Relaxed structures: MoReS2Te2

In MoReS2Te2, a fraction x of the Mo atoms was replaced by W. Every composition used one cell of 12 atoms with 2 of these sites, and the atoms and the lattice relaxed.

MoReS2Te2 (Cm), relaxed in HSE06+D3(BJ):
{"group": "Cm", "cell": {"a": 26.155, "b": 3.196, "c": 5.801, "beta": 101.95}, "sites": [["Mo", "2a", 0.1282, 0, 0.8114], ["Mo", "2a", 0.1289, 0.5, 0.2931], ["Re", "2a", 0.377, 0.5, 0.264], ["Re", "2a", 0.378, 0, 0.652], ["S", "2a", 0.0693, 0.5, 0.917], ["S", "2a", 0.1847, 0, 0.5269], ["S", "2a", 0.1882, 0.5, 0.0239], ["S", "2a", 0.4412, 0.5, 0.6058], ["Te", "2a", 0.0555, 0, 0.4044], ["Te", "2a", 0.2952, 0.5, 0.4585], ["Te", "2a", 0.3136, 0, 0.9606], ["Te", "2a", 0.4401, 0, 0.0824]]}

MoWRe2S4Te4 (Cm), relaxed in rVV10:
{"group": "Cm", "cell": {"a": 27.607, "b": 3.325, "c": 5.991, "beta": 101.33}, "sites": [["Mo", "2a", 0.1282, 0, 0.8175], ["Re", "2a", 0.3768, 0.5, 0.2619], ["Re", "2a", 0.3779, 0, 0.645], ["S", "2a", 0.0717, 0.5, 0.9255], ["S", "2a", 0.1823, 0, 0.5243], ["S", "2a", 0.1862, 0.5, 0.0254], ["S", "2a", 0.4386, 0.5, 0.5984], ["Te", "2a", 0.0579, 0, 0.4125], ["Te", "2a", 0.297, 0.5, 0.4572], ["Te", "2a", 0.3163, 0, 0.961], ["Te", "2a", 0.4382, 0, 0.0772], ["W", "2a", 0.1291, 0.5, 0.2941]]}

MoWRe2S4Te4 (Cm), relaxed in HSE06+D3(BJ):
{"group": "Cm", "cell": {"a": 26.203, "b": 3.203, "c": 5.792, "beta": 101.94}, "sites": [["Mo", "2a", 0.128, 0, 0.8125], ["Re", "2a", 0.3771, 0.5, 0.2635], ["Re", "2a", 0.3781, 0, 0.6516], ["S", "2a", 0.069, 0.5, 0.9172], ["S", "2a", 0.1848, 0, 0.5268], ["S", "2a", 0.1882, 0.5, 0.0245], ["S", "2a", 0.4412, 0.5, 0.6058], ["Te", "2a", 0.0554, 0, 0.4053], ["Te", "2a", 0.2955, 0.5, 0.4582], ["Te", "2a", 0.3138, 0, 0.9604], ["Te", "2a", 0.4401, 0, 0.0823], ["W", "2a", 0.1289, 0.5, 0.2918]]}

WReS2Te2 (Cm), relaxed in rVV10:
{"group": "Cm", "cell": {"a": 27.691, "b": 3.323, "c": 5.979, "beta": 101.18}, "sites": [["Re", "2a", 0.3769, 0.5, 0.263], ["Re", "2a", 0.378, 0, 0.6463], ["S", "2a", 0.0719, 0.5, 0.9235], ["S", "2a", 0.1823, 0, 0.5246], ["S", "2a", 0.186, 0.5, 0.0224], ["S", "2a", 0.4385, 0.5, 0.5992], ["Te", "2a", 0.0577, 0, 0.4112], ["Te", "2a", 0.2972, 0.5, 0.4592], ["Te", "2a", 0.3165, 0, 0.9627], ["Te", "2a", 0.4381, 0, 0.078], ["W", "2a", 0.1283, 0, 0.8149], ["W", "2a", 0.1287, 0.5, 0.295]]}

WReS2Te2 (Cm), relaxed in HSE06+D3(BJ):
{"group": "Cm", "cell": {"a": 26.258, "b": 3.204, "c": 5.786, "beta": 101.83}, "sites": [["Re", "2a", 0.3771, 0.5, 0.2643], ["Re", "2a", 0.3782, 0, 0.6523], ["S", "2a", 0.069, 0.5, 0.9163], ["S", "2a", 0.1848, 0, 0.5266], ["S", "2a", 0.1882, 0.5, 0.0231], ["S", "2a", 0.4411, 0.5, 0.6062], ["Te", "2a", 0.0551, 0, 0.4035], ["Te", "2a", 0.2957, 0.5, 0.4598], ["Te", "2a", 0.3141, 0, 0.9617], ["Te", "2a", 0.44, 0, 0.0826], ["W", "2a", 0.1281, 0, 0.8105], ["W", "2a", 0.1286, 0.5, 0.2931]]}
